Computed properties of W2F5 (C2/c)

This crystal was derived from Cr2F5 (C2/c) by replacing Cr by W.

VASP relaxed the cell in LDA, with PBE PAW potentials (F, W_sv), a 520 eV cutoff, Gaussian smearing of 0.1 eV.

Computing times, on virtual CPUs of a shared server
Method | k-points | One run
LDA (VASP) | 6×6×5 | not given
rSCAN (Quantum ESPRESSO) | 6×6×5 | 32 min on 16 CPUs
One run is the wall time to compute the 14-atom cell from scratch, at fixed geometry with those k-points, plus any analysis of its bands, orbitals and charges, which differs between methods.

An atom moved by 0.8 Å as the cell relaxed, so its bonds may not be those that it was built with. The cell's proportions changed by 73% as it relaxed. The density of states is a broadened average over interpolated bands, and can be 20% or more from the value at the Fermi level itself.

Property | LDA
Formation energy (eV/atom) | −1.648
Volume per atom (Å³) | 12.75
Density of states within 0.4 eV of E_F (states/eV per atom) | 0.66

It has no band gap in LDA, and the states at the Fermi level are mainly W d. The machine-learned potential MACE-MPA-0 has no result, as it relaxes the crystal to another structure.

The crystal is monoclinic (C2/c). Its primitive cell in extended XYZ format, in Å:
14
Lattice="4.7642 -3.8755 -0.7354 4.7642 3.8755 -0.7354 -5.5287 0 5.6869" pbc="T T T"
F 7.903 0.061 -1.14
F -1.139 0.061 2.513
F -3.903 -0.061 5.357
F 5.138 -0.061 1.703
F 3.382 0.6 0.686
F 0.618 -0.6 3.53
F 5.775 1.858 0.319
F 0.989 1.858 1.054
F -1.776 -1.858 3.897
F 3.011 -1.858 3.162
W 2.382 -1.938 -0.368
W -0.382 1.938 2.476
W 2.382 1.938 -0.368
W -0.382 -1.938 2.476